Tetragonal Rb2CoZnF6 from first principles

The starting structure is that of K2MgCuF6 (P4/mmm), with Mg replaced by Co, Cu replaced by Zn, and K replaced by Rb.

VASP relaxed the atoms and the lattice in PBE+U, with PBE PAW potentials (F, Co, Zn, Rb_sv), a 520 eV cutoff, Gaussian smearing of 0.05 eV, U = 3.32 eV on Co d and 6×6×3 k-points along the computed cell's own vectors. r2SCAN was run once at that geometry, with no U, from the same starting spins. The spins are collinear and spin–orbit coupling is left out, so no moment has an orbital part. An atom's moment is the part within a sphere round it, so the atoms' moments needn't add up to the cell's. In a test, such moments on V to Ni lay typically 0.2 to 0.4 μB from measured ordered moments. In a test, a search of spin orders like the one below ended with antiparallel spins for three in four known antiferromagnets, and with parallel ones for seven in eight ferromagnets.

Computing times, on virtual CPUs of a shared Intel Xeon server
Method | k-points | Work | Runs | Total CPU time
PBE+U (VASP) | 6×6×3 | 1 cell of 10 atoms, relaxed | 12 | 5.9 h
r2SCAN (VASP) | 6×6×3 | 1 cell of 10 atoms, fixed geometry | 1 | 56 min
A total includes any relaxation, mostly from another method's geometry, and further runs for band edges, spin states, other properties or references, whose cells and meshes can differ.

The PBE+U formation energy is against the pure elements, each relaxed by the same method but with no U on Co. It includes the fitted corrections of Wang et al. (2021) that the Materials Project uses: −0.462 eV for each F and −1.638 eV for each Co. In a test on known compounds, such values lay typically 0.05 eV per atom from measured enthalpies, and over 0.18 in one case of ten. It doesn't show whether the crystal is stable against other compounds.

Net spin moment of the 10-atom cell: PBE+U gives 3.00 μB, r2SCAN gives 3.00 μB
Formation energy: PBE+U gives −2.726 eV/atom
Volume: PBE+U gives 14.69 Å³ per atom

In PBE+U the state given has parallel spins, and a gap at the computed k-points. Its spins started with sizes of 4 μB on Co. The crystal was first relaxed from a start with parallel spins, and two other patterns of signs were then tried at that geometry. The first state was taken further. The nearest other had antiparallel spins that cancel, and lay within 1 meV per atom of Co of it, above or below. So small a difference leaves the true order open. While the symmetry was kept, the lowest of these states had partly filled d levels and no gap. So it was relaxed again with no symmetry, which lets the d orbitals fill otherwise. That lowered it by 85 meV per atom, and gave the structure and values here. The orders weren't compared again. Any distortions of under 0.02 Å were then averaged out.

The crystal is tetragonal, P4/mmm (No. 123), with a = 4.189 Å, c = 8.371 Å. These and the sites are of the conventional cell, and the computed one has 10 atoms.

Element | Site | Position | Spin moment in PBE+U (μB) | Spin moment in r2SCAN (μB)
F | 2h | 1/2, 1/2, 0.2497 | 0.02 | 0.04
F | 2e | 0, 1/2, 1/2 | 0.00 | 0.00
F | 2f | 0, 1/2, 0 | 0.05 | 0.07
Co | 1c | 1/2, 1/2, 0 | 2.81 | 2.76
Zn | 1d | 1/2, 1/2, 1/2 | 0.01 | 0.01
Rb | 2g | 0, 0, 0.2498 | 0.00 | 0.00